Relaxed structures: PdPtS2

Films of PdPtS2 with (110) faces were cut to different thicknesses. Each has the bulk's composition, and bare surfaces. Indices refer to the conventional cell of the ordered crystal (Pmm2). On the tetragonal axes of the simpler crystal in which Pd and Pt aren't told apart, (110) is of the type {101}. The in-plane lattice was held at the bulk's, and all atoms relaxed.

The (110) surface of PdPtS2 (Pmm2), 6.0 Å film, relaxed in PBEsol (VASP):
16
Lattice="6.9449 0 0 0 7.0056 0 0 0 17.5318" pbc="T T F"
S 3.489 1.056 6.544
S 0.009 1.066 6.628
Pt 5.223 2.497 7.049
Pd 1.749 2.437 7.288
S 3.516 3.944 7.504
S 6.931 3.874 7.596
Pt 3.652 6.222 7.801
Pd 6.682 6.171 7.751
Pt 3.652 4.347 9.731
Pd 6.682 4.399 9.781
S 6.931 6.696 9.936
S 3.516 6.625 10.028
Pd 1.749 1.127 10.244
Pt 5.223 1.067 10.483
S 0.009 2.498 10.904
S 3.489 2.508 10.987

The (110) surface of PdPtS2 (Pmm2), 9.0 Å film, relaxed in PBEsol (VASP):
24
Lattice="6.9449 0 0 0 7.0056 0 0 0 20.5482" pbc="T T F"
S 3.484 1.217 6.587
S 6.935 1.22 6.603
Pd 1.737 2.496 7.408
Pt 5.21 2.501 7.41
Pt 3.493 6.144 7.374
Pd 6.921 6.131 7.359
S 3.477 3.9 8.006
S 6.944 3.885 8.01
S 3.476 6.581 9.551
S 6.939 6.599 9.551
Pd 1.736 0.922 10.274
Pt 5.203 0.922 10.274
Pt 3.478 4.424 10.274
Pd 6.941 4.424 10.274
S 6.939 2.25 10.998
S 3.476 2.267 10.998
S 3.477 4.948 12.543
S 6.944 4.963 12.538
Pt 5.21 6.348 13.138
Pd 1.737 6.353 13.14
Pt 3.493 2.705 13.175
Pd 6.921 2.718 13.189
S 6.935 0.623 13.946
S 3.484 0.626 13.961

The (110) surface of PdPtS2 (Pmm2), 12.1 Å film, relaxed in PBEsol (VASP):
32
Lattice="6.9449 0 0 0 7.0056 0 0 0 23.5646" pbc="T T F"
S 3.483 1.211 6.612
S 6.938 1.216 6.632
Pd 0.014 6.11 7.344
Pt 3.468 6.119 7.353
Pd 1.739 2.472 7.474
Pt 5.21 2.467 7.491
S 0.003 3.882 8.035
S 3.475 3.9 8.044
S 3.476 6.62 9.523
S 6.936 6.637 9.524
Pd 1.734 1.006 10.12
Pt 5.202 1.012 10.094
Pt 3.482 4.459 10.287
Pd 6.934 4.451 10.277
S 3.475 2.276 10.988
S 6.935 2.262 10.983
S 3.475 4.852 12.577
S 6.935 4.866 12.581
Pt 3.482 2.669 13.277
Pd 6.934 2.677 13.288
Pd 1.734 6.122 13.444
Pt 5.202 6.116 13.471
S 3.476 0.508 14.041
S 6.936 0.491 14.041
S 0.003 3.246 15.529
S 3.475 3.228 15.521
Pd 1.739 4.656 16.091
Pt 5.21 4.661 16.074
Pd 0.014 1.017 16.221
Pt 3.468 1.009 16.211
S 6.938 5.912 16.932
S 3.483 5.917 16.952

The (110) surface of PdPtS2 (Pmm2), 15.1 Å film, relaxed in PBEsol (VASP):
40
Lattice="6.9449 0 0 0 7.0056 0 0 0 26.581" pbc="T T F"
S 3.484 1.201 6.619
S 6.936 1.205 6.636
Pd 0.01 6.106 7.355
Pt 3.471 6.113 7.364
Pd 1.739 2.464 7.467
Pt 5.21 2.457 7.492
S 0.004 3.872 8.026
S 3.474 3.886 8.034
S 3.474 6.613 9.532
S 6.939 6.633 9.534
Pt 5.202 0.998 10.141
Pd 1.735 0.989 10.171
Pd 0.003 4.442 10.265
Pt 3.472 4.448 10.277
S 3.475 2.28 11.017
S 6.936 2.267 11.008
S 3.478 4.886 12.548
S 6.938 4.895 12.546
Pt 3.489 2.703 13.29
Pd 6.924 2.703 13.29
Pd 1.737 6.206 13.29
Pt 5.205 6.206 13.29
S 3.478 0.521 14.033
S 6.938 0.512 14.035
S 3.475 3.127 15.564
S 6.936 3.14 15.573
Pd 0.003 0.965 16.316
Pt 3.472 0.959 16.304
Pd 1.735 4.417 16.41
Pt 5.202 4.409 16.44
S 3.474 5.799 17.049
S 6.939 5.779 17.047
S 3.474 1.521 18.547
S 0.004 1.535 18.555
Pd 1.739 2.943 19.114
Pt 5.21 2.95 19.089
Pd 0.01 6.306 19.226
Pt 3.471 6.3 19.217
S 6.936 4.201 19.944
S 3.484 4.206 19.962
